Relaxed structures: TiMoN2

In TiMoN2, one Mo atom in 9 (site 1 of 3) was replaced by W or Bi. All runs used one cell of 36 atoms, in which the atoms and the lattice relaxed.

TiMoN2 (P-6), relaxed in PBE (Quantum ESPRESSO):
{"group": "P-6", "cell": {"a": 5.088, "c": 5.668}, "sites": [["Mo", "1c", "1/3", "2/3", 0], ["Mo", "1d", "1/3", "2/3", 0.5], ["Mo", "1e", "2/3", "1/3", 0], ["N", "6l", 0.3846, 0.3845, 0.2482], ["Ti", "1f", "2/3", "1/3", 0.5], ["Ti", "2g", 0, 0, 0.2515]]}

W substituting for Mo (site 1 of 3) in TiMoN2 (P-6), 1 in 9, relaxed in PBE (Quantum ESPRESSO):
{"group": "R3", "cell": {"a": 8.812, "c": 17.014}, "sites": [["Mo", "3a", 0, 0, 0.1665], ["Mo", "3a", 0, 0, 0.5003], ["Mo", "3a", 0, 0, 0.6668], ["Mo", "3a", 0, 0, 0.8332], ["Mo", "3a", 0, 0, 0.9998], ["Mo", "9b", 0.0001, 0.6664, 0.8333], ["N", "9b", 0.0766, 0.8724, 0.4168], ["N", "9b", 0.0767, 0.8724, 0.2499], ["N", "9b", 0.0768, 0.8714, 0.7506], ["N", "9b", 0.0769, 0.8715, 0.5829], ["N", "9b", 0.0769, 0.8719, 0.9158], ["N", "9b", 0.0771, 0.872, 0.0839], ["Ti", "9b", 0.0003, 0.3335, 0.7493], ["Ti", "9b", 0.0004, 0.3336, 0.5841], ["Ti", "9b", 0.0011, 0.6668, 0.6667], ["W", "3a", 0, 0, 0.3334]]}

Bi substituting for Mo (site 1 of 3) in TiMoN2 (P-6), 1 in 9, relaxed in PBE (Quantum ESPRESSO):
{"group": "R3", "cell": {"a": 8.882, "c": 17.418}, "sites": [["Bi", "3a", 0, 0, 0.3328], ["Mo", "3a", 0, 0, 0.1603], ["Mo", "3a", 0, 0, 0.5054], ["Mo", "3a", 0, 0, 0.6682], ["Mo", "3a", 0, 0, 0.834], ["Mo", "3a", 0, 0, 0.9989], ["Mo", "9b", 0.0045, 0.6683, 0.5002], ["N", "9b", 0.0752, 0.8722, 0.7515], ["N", "9b", 0.0773, 0.8709, 0.585], ["N", "9b", 0.0782, 0.8702, 0.0804], ["N", "9b", 0.0788, 0.8731, 0.9172], ["N", "9b", 0.0836, 0.8668, 0.2375], ["N", "9b", 0.0863, 0.869, 0.4282], ["Ti", "9b", 0.0002, 0.6697, 0.6668], ["Ti", "9b", 0.0003, 0.3365, 0.2494], ["Ti", "9b", 0.0007, 0.3385, 0.4173]]}
